FeW (P4/mmm)

This crystal was built from W (Im-3m) by making a 3 + 3 superlattice of W and Fe (001) planes.

Method
VASP relaxed the cell in PBEsol, with PBE PAW potentials (Fe, W_sv), a 450 eV cutoff, Gaussian smearing of 0.1 eV.

Computing times, on virtual CPUs of a shared server
Method | k-points | One run
PBEsol (VASP) | 13×13×4 | 2.5 min on 2 CPUs
One run is the wall time to compute the 6-atom cell from scratch, at fixed geometry with those k-points, plus any analysis of its bands, orbitals and charges, which differs between methods.

The plasma energy is the unscreened one, from the bands' slopes on the Fermi surface, which was sampled on a fine grid of its own, and not on the k-mesh. It is not the plasmon's energy, which is shifted by transitions between bands. Among metals that have been measured, Drude fits to optical data mostly come within 10% of such values for simple and noble metals. They are up to about 40% lower for transition metals and their compounds, and lower still for strongly correlated ones. The mean over directions is a root mean square. Spin-orbit coupling can matter with W: in tests on metals with 5d elements, it lowered the plasma energy by 5% typically and 17% at most. Bulk FeW (3 + 3 superlattice) was computed with parallel spins. At its relaxed geometry under PBEsol, the lower of two antiparallel starts ends within 15 meV per magnetic atom, so the true order is left open.

Structure
The crystal is tetragonal (P4/mmm). Its primitive cell in JSON:
{"lattice_angstrom": [[3.0489, 0.0, 0.0], [0.0, 3.0489, 0.0], [0.0, 0.0, 8.6504]], "species": ["Fe", "Fe", "Fe", "W", "W", "W"], "fractional": [[0.0, 0.0, 0.0151], [0.0, 0.0, 0.3183], [0.5, 0.5, 0.1667], [0.0, 0.0, 0.6667], [0.5, 0.5, 0.48], [0.5, 0.5, 0.8533]]}

Stability
In PBEsol it is unstable against its elements.

Properties
Property | PBEsol
Formation energy (eV/atom) | 0.097
Spin moment per atom (μB) | 0.94
Volume per atom (Å³) | 13.40
Drude plasma energy (mean over directions), in eV | 4.48

It has no band gap in PBEsol, and the states at the Fermi level are mainly Fe d and W d.